Relaxed structures: KAuCl2

In KAuCl2, every Au atom was replaced by Ag or In. Each began in the structure of KAuCl2, and the atoms and the lattice relaxed within its symmetry.

KAuCl2 (R-3m), relaxed in PBEsol (VASP):
{"group": "R-3m", "cell": {"a": 4.965, "c": 21.175}, "sites": [["Au", "3b", 0, 0, 0.5], ["Cl", "6c", 0, 0, 0.3937], ["K", "3a", 0, 0, 0]]}

KAuCl2 (R-3m), relaxed in r2SCAN (VASP):
{"group": "R-3m", "cell": {"a": 4.869, "c": 21.936}, "sites": [["Au", "3b", 0, 0, 0.5], ["Cl", "6c", 0, 0, 0.3965], ["K", "3a", 0, 0, 0]]}

KAuCl2 (R-3m), relaxed in LDA (GPAW):
{"group": "R-3m", "cell": {"a": 4.719, "c": 21.154}, "sites": [["Au", "3b", 0, 0, 0.5], ["Cl", "6c", 0, 0, 0.3936], ["K", "3a", 0, 0, 0]]}

KAuCl2 (R-3m), relaxed in PBEsol+D3(BJ) (SIESTA) (doubtful: it relaxed to a cell whose proportions differ from the given one's by over 8%):
{"group": "R-3m", "cell": {"a": 4.583, "c": 22.295}, "sites": [["Au", "3b", 0, 0, 0.5], ["Cl", "6c", 0, 0, 0.3978], ["K", "3a", 0, 0, 0]]}

KAgCl2 (R-3m), relaxed in HSE06 (VASP):
{"group": "R-3m", "cell": {"a": 4.803, "c": 23.312}, "sites": [["Ag", "3b", 0, 0, 0.5], ["Cl", "6c", 0, 0, 0.3997], ["K", "3a", 0, 0, 0]]}

KAgCl2 (R-3m), relaxed in PBEsol (VASP):
{"group": "R-3m", "cell": {"a": 4.751, "c": 22.622}, "sites": [["Ag", "3b", 0, 0, 0.5], ["Cl", "6c", 0, 0, 0.3985], ["K", "3a", 0, 0, 0]]}

KAgCl2 (R-3m), relaxed in r2SCAN (VASP):
{"group": "R-3m", "cell": {"a": 4.65, "c": 23.438}, "sites": [["Ag", "3b", 0, 0, 0.5], ["Cl", "6c", 0, 0, 0.4007], ["K", "3a", 0, 0, 0]]}

KAgCl2 (R-3m), relaxed in LDA (GPAW):
{"group": "R-3m", "cell": {"a": 4.495, "c": 22.508}, "sites": [["Ag", "3b", 0, 0, 0.5], ["Cl", "6c", 0, 0, 0.3994], ["K", "3a", 0, 0, 0]]}

KAgCl2 (R-3m), relaxed in PBEsol+D3(BJ) (SIESTA) (doubtful: it relaxed to a cell whose proportions differ from the given one's by over 8%):
{"group": "R-3m", "cell": {"a": 4.391, "c": 23.614}, "sites": [["Ag", "3b", 0, 0, 0.5], ["Cl", "6c", 0, 0, 0.4019], ["K", "3a", 0, 0, 0]]}

KInCl2 (R-3m), unstable to distortion according to a learned potential, relaxed in PBEsol (VASP):
{"group": "R-3m", "cell": {"a": 4.477, "c": 26.633}, "sites": [["Cl", "6c", 0, 0, 0.3975], ["In", "3b", 0, 0, 0.5], ["K", "3a", 0, 0, 0]]}

KInCl2 (R-3m), unstable to distortion according to a learned potential, relaxed in r2SCAN (VASP):
{"group": "R-3m", "cell": {"a": 4.481, "c": 26.961}, "sites": [["Cl", "6c", 0, 0, 0.3978], ["In", "3b", 0, 0, 0.5], ["K", "3a", 0, 0, 0]]}

KInCl2 (R-3m), unstable to distortion according to a learned potential, relaxed in LDA (GPAW) (doubtful: it relaxed to a cell whose proportions differ from the given one's by over 8%):
{"group": "R-3m", "cell": {"a": 4.112, "c": 26.69}, "sites": [["Cl", "6c", 0, 0, 0.4], ["In", "3b", 0, 0, 0.5], ["K", "3a", 0, 0, 0]]}

KInCl2 (R-3m), unstable to distortion according to a learned potential, relaxed in PBEsol+D3(BJ) (SIESTA) (doubtful: it relaxed to a cell whose proportions differ from the given one's by over 8%):
{"group": "R-3m", "cell": {"a": 4.196, "c": 27.2}, "sites": [["Cl", "6c", 0, 0, 0.3996], ["In", "3b", 0, 0, 0.5], ["K", "3a", 0, 0, 0]]}

KAgCl2 (R-3m), held on the lattice of KAuCl2, relaxed in HSE06 (VASP):
{"group": "R-3m", "cell": {"a": 4.981, "c": 21.947}, "sites": [["Ag", "3b", 0, 0, 0.5], ["Cl", "6c", 0, 0, 0.3943], ["K", "3a", 0, 0, 0]]}

KAgCl2 (R-3m), held on the lattice of KAuCl2, relaxed in PBEsol (VASP):
{"group": "R-3m", "cell": {"a": 4.965, "c": 21.175}, "sites": [["Ag", "3b", 0, 0, 0.5], ["Cl", "6c", 0, 0, 0.3922], ["K", "3a", 0, 0, 0]]}

KAgCl2 (R-3m), held on the lattice of KAuCl2, relaxed in r2SCAN (VASP):
{"group": "R-3m", "cell": {"a": 4.867, "c": 21.943}, "sites": [["Ag", "3b", 0, 0, 0.5], ["Cl", "6c", 0, 0, 0.3946], ["K", "3a", 0, 0, 0]]}

KAgCl2 (R-3m), held on the lattice of KAuCl2, relaxed in LDA (GPAW):
{"group": "R-3m", "cell": {"a": 4.717, "c": 21.163}, "sites": [["Ag", "3b", 0, 0, 0.5], ["Cl", "6c", 0, 0, 0.3934], ["K", "3a", 0, 0, 0]]}

KAgCl2 (R-3m), held on the lattice of KAuCl2, relaxed in PBEsol+D3(BJ) (SIESTA) (doubtful: it relaxed to a cell whose proportions differ from the given one's by over 8%):
{"group": "R-3m", "cell": {"a": 4.584, "c": 22.289}, "sites": [["Ag", "3b", 0, 0, 0.5], ["Cl", "6c", 0, 0, 0.3965], ["K", "3a", 0, 0, 0]]}
